Crystal record: RbLiHgTe2 (Cmme)

This crystal was derived from CsLiHgTe2 (Cmme) by replacing Cs by Rb.

Method
Our DFT code relaxed the cell in r2SCAN, with our DFT code's soft PAW datasets, plane waves to 500 eV, Gaussian smearing of 0.02 eV. That geometry also served for the hybrid HSE06 (our DFT code) and the hybrid HISS+SOC (our DFT code). A copy was also relaxed with PBEsol (our DFT code).

Computing times, on virtual CPUs of a shared AMD EPYC server
Method | k-points | One run
r2SCAN (our DFT code) | 5×5×4 | 78 s on 1 CPU
PBEsol (our DFT code) | 5×5×4 | 48 s on 1 CPU
SCAN (GPAW) | 5×5×4 | not given
HLE17 (VASP) | 5×5×4 | not given
HSE06 (our DFT code) | 3×3×2 | 43 s on 2 CPUs
HISS+SOC (our DFT code) | 3×3×2 | 2.6 min on 6 CPUs
One run is the wall time to compute the 10-atom cell from scratch, at fixed geometry with those k-points, plus any analysis of its bands, orbitals and charges, which differs between methods.

HISS is a doubly range-separated hybrid on PBE, with exact exchange only at middle range.

Structure
The crystal is orthorhombic, Cmme (No. 67), with a = 6.542 Å, b = 15.635 Å, c = 6.867 Å. Its sites are Li 4a (1/4, 0, 0); Te 8m (0, 0.1157, 0.221); Rb 4g (0, 1/4, 0.718); Hg 4d (0, 0, 1/2). Li has 4 Te at 2.87 Å.

Stability
At 0 K, r2SCAN finds a vibration that is very soft or unstable.

Properties
Band gap (eV): r2SCAN gives 1.82, HSE06 gives 2.25, PBEsol gives 1.38, HISS+SOC gives 2.40
Formation energy (eV/atom): r2SCAN gives −0.868, PBEsol gives −0.699
Volume per atom (Å³): r2SCAN gives 35.12, PBEsol gives 33.28
Bulk modulus (GPa): PBEsol gives 16
Harmonic-mean electron mass (m_e): r2SCAN gives 0.379
Harmonic-mean hole mass (m_e): r2SCAN gives 1.49, PBEsol gives 1.31
Long-wavelength refractive index: r2SCAN gives 2.26, PBEsol gives 2.47
Shear modulus (GPa): PBEsol gives 6
Debye temperature from elasticity (K): PBEsol gives 109

In r2SCAN the gap is indirect; the valence edge is mainly Te p. Local-orbital rev-vdW-DF2 in the program CP2K disagrees on the harmonic-mean electron mass, giving 0.264 m_e.